Trigonal Na3As2PH18 from first principles

This crystal was built from NaPF6 (R-3m; itself made from KAsF6 by substitution) by replacing F by H, then replacing 66.7% of the P by As in an ordered pattern.

Method
Structure relaxed by PBE in the program GPAW. Relaxed separately: the machine-learned potential PET-OMat-S.

Computing times, on virtual CPUs of a shared server
Method | k-points | One run
PBE (GPAW) | 6×6×6 | 2.3 min on 2 CPUs
PET-OMat-S | n/a | under 1 s on 1 CPU
One run is the wall time to compute the 24-atom cell from scratch, at fixed geometry with those k-points, plus any analysis of its bands, orbitals and charges, which differs between methods.

The density of states is a broadened average over interpolated bands, and can be 20% or more from the value at the Fermi level itself. The formation energy's elemental references include orthorhombic P.

Structure
The crystal is trigonal, P-3m1 (No. 164), with a = 6.503 Å, c = 6.103 Å. Its sites are H 6i (0.1094, 0.2188, 0.357), 6i (0.4301, 0.2151, 0.009), 6i (0.5482, 0.0963, 0.321); Na 2d (1/3, 2/3, 0.337), 1a (0, 0, 0); As 2d (2/3, 1/3, 0.165); P 1b (0, 0, 1/2).

Properties
Property | Method and value
Formation energy (eV/atom) | PBE gives 0.234, PET-OMat-S gives 0.191
Volume per atom (Å³) | PBE gives 9.31, PET-OMat-S gives 9.50
Bulk modulus (GPa) | PET-OMat-S gives 19
Density of states within 0.4 eV of E_F (states/eV per atom) | PBE gives 0.05

It has no band gap in PBE.

Stability
At 0 K, PET-OMat-S finds it unstable, with imaginary vibration at the zone centre (down to 269i cm⁻¹). In PBE it is unstable against its elements.